Na6CTe (R-3m)

This crystal was derived from Na6CS (R-3m; itself made from Na3As by substitution) by replacing S by Te.

How was it computed?
We optimised the atoms and lattice with plane-wave PBEsol in VASP, keeping the symmetry. For comparison we relaxed it with the machine-learned potential PET-OMat-S.

Computing times, on virtual CPUs of a shared server
Method | k-points | One run
PBEsol (VASP) | 10×10×10 | 4.4 min on 2 CPUs
TPSS (VASP) | 10×10×10 | 5.8 min on 8 CPUs
PET-OMat-S | n/a | under 1 s on 1 CPU
One run is the wall time to compute the 8-atom cell from scratch, at fixed geometry with those k-points, plus any analysis of its bands, orbitals and charges, which differs between methods.

An atom moved by 1.7 Å as the cell relaxed, so its bonds may not be those that it was built with. The cell's proportions changed by 34% as it relaxed. A machine-learned potential finds that this structure, once disturbed, distorts and gains at least 37 meV per atom. The density of states is a broadened average over interpolated bands, and can be 20% or more from the value at the Fermi level itself. The formation energy's elemental references include diamond-cubic C.

Where are the atoms?
The crystal is trigonal (R-3m). Its primitive cell in extended XYZ format, in Å:
8
Lattice="-4.8964 0 0 2.4482 -4.2404 0 2.4482 1.4135 10.5647" pbc="T T T"
C 0 0 0
Na 0 0 2.334
Na 0 -2.827 4.117
Na -2.448 -1.413 0.21
Na 2.448 -1.413 10.355
Na 0 0 6.448
Na 0 -2.827 8.231
Te 2.448 -1.413 5.282

What is known of its stability?
At 0 K, PET-OMat-S finds almost no stiffness against one strain. In PBEsol it is unstable against its elements.

What does the calculation predict?
Formation energy (eV/atom): PBEsol gives 0.238, PET-OMat-S gives 0.186
Volume per atom (Å³): PBEsol gives 27.42, PET-OMat-S gives 28.34
Density of states at E_F (states/eV per atom): PBEsol gives 0.41

It has no band gap in PBEsol, and the states at the Fermi level are mainly C p.